Relaxed structures: W4Mo

A uniaxial stress strained W4Mo along [010]. Positive strain is tensile. Indices refer to the conventional cell of the ordered crystal (Fmmm). On the cubic axes of the simpler crystal in which Mo and W aren't told apart, [010] is of the type <110>. The atoms and the rest of the lattice relaxed, so that the only stress is the imposed one.

W4Mo (Fmmm), relaxed in r2SCAN:
{"group": "Fmmm", "cell": {"a": 3.163, "b": 4.48, "c": 22.383}, "sites": [["Mo", "4a", 0, 0, 0], ["W", "8i", 0, 0, 0.1998], ["W", "8i", 0, 0, 0.4002]]}

W4Mo (Fmmm), relaxed in HSE06:
{"group": "Fmmm", "cell": {"a": 3.161, "b": 4.466, "c": 22.309}, "sites": [["Mo", "4a", 0, 0, 0], ["W", "8i", 0, 0, 0.1998], ["W", "8i", 0, 0, 0.4004]]}

W4Mo (Fmmm), +0.8% uniaxial strain along [010], relaxed in r2SCAN:
{"group": "Fmmm", "cell": {"a": 3.157, "b": 4.516, "c": 22.325}, "sites": [["Mo", "4a", 0, 0, 0], ["W", "8i", 0, 0, 0.1998], ["W", "8i", 0, 0, 0.4002]]}

W4Mo (Fmmm), +0.8% uniaxial strain along [010], relaxed in PBEsol:
{"group": "Fmmm", "cell": {"a": 3.14, "b": 4.491, "c": 22.225}, "sites": [["Mo", "4a", 0, 0, 0], ["W", "8i", 0, 0, 0.1998], ["W", "8i", 0, 0, 0.4004]]}

W4Mo (Fmmm), +0.8% uniaxial strain along [010], relaxed in HSE06:
{"group": "Fmmm", "cell": {"a": 3.155, "b": 4.502, "c": 22.243}, "sites": [["Mo", "4a", 0, 0, 0], ["W", "8i", 0, 0, 0.1998], ["W", "8i", 0, 0, 0.4004]]}

W4Mo (Fmmm), +1.6% uniaxial strain along [010], relaxed in r2SCAN:
{"group": "Fmmm", "cell": {"a": 3.151, "b": 4.552, "c": 22.267}, "sites": [["Mo", "4a", 0, 0, 0], ["W", "8i", 0, 0, 0.1998], ["W", "8i", 0, 0, 0.4002]]}

W4Mo (Fmmm), +1.6% uniaxial strain along [010], relaxed in PBEsol:
{"group": "Fmmm", "cell": {"a": 3.134, "b": 4.527, "c": 22.166}, "sites": [["Mo", "4a", 0, 0, 0], ["W", "8i", 0, 0, 0.1998], ["W", "8i", 0, 0, 0.4004]]}

W4Mo (Fmmm), +1.6% uniaxial strain along [010], relaxed in HSE06:
{"group": "Fmmm", "cell": {"a": 3.15, "b": 4.538, "c": 22.178}, "sites": [["Mo", "4a", 0, 0, 0], ["W", "8i", 0, 0, 0.1998], ["W", "8i", 0, 0, 0.4004]]}

W4Mo (Fmmm), +2.4% uniaxial strain along [010], relaxed in r2SCAN:
{"group": "Fmmm", "cell": {"a": 3.146, "b": 4.588, "c": 22.208}, "sites": [["Mo", "4a", 0, 0, 0], ["W", "8i", 0, 0, 0.1998], ["W", "8i", 0, 0, 0.4002]]}

W4Mo (Fmmm), +2.4% uniaxial strain along [010], relaxed in PBEsol:
{"group": "Fmmm", "cell": {"a": 3.129, "b": 4.562, "c": 22.107}, "sites": [["Mo", "4a", 0, 0, 0], ["W", "8i", 0, 0, 0.1998], ["W", "8i", 0, 0, 0.4004]]}

W4Mo (Fmmm), +2.4% uniaxial strain along [010], relaxed in HSE06:
{"group": "Fmmm", "cell": {"a": 3.145, "b": 4.574, "c": 22.116}, "sites": [["Mo", "4a", 0, 0, 0], ["W", "8i", 0, 0, 0.1998], ["W", "8i", 0, 0, 0.4004]]}

W4Mo (Fmmm), +2.4% uniaxial strain along [010], other dimensions held, relaxed in r2SCAN:
{"group": "Fmmm", "cell": {"a": 3.163, "b": 4.588, "c": 22.383}, "sites": [["Mo", "4a", 0, 0, 0], ["W", "8i", 0, 0, 0.1999], ["W", "8i", 0, 0, 0.4002]]}

W4Mo (Fmmm), +2.4% uniaxial strain along [010], other dimensions held, relaxed in PBEsol:
{"group": "Fmmm", "cell": {"a": 3.147, "b": 4.562, "c": 22.283}, "sites": [["Mo", "4a", 0, 0, 0], ["W", "8i", 0, 0, 0.1998], ["W", "8i", 0, 0, 0.4003]]}

W4Mo (Fmmm), +2.4% uniaxial strain along [010], other dimensions held, relaxed in HSE06:
{"group": "Fmmm", "cell": {"a": 3.161, "b": 4.574, "c": 22.309}, "sites": [["Mo", "4a", 0, 0, 0], ["W", "8i", 0, 0, 0.1998], ["W", "8i", 0, 0, 0.4004]]}
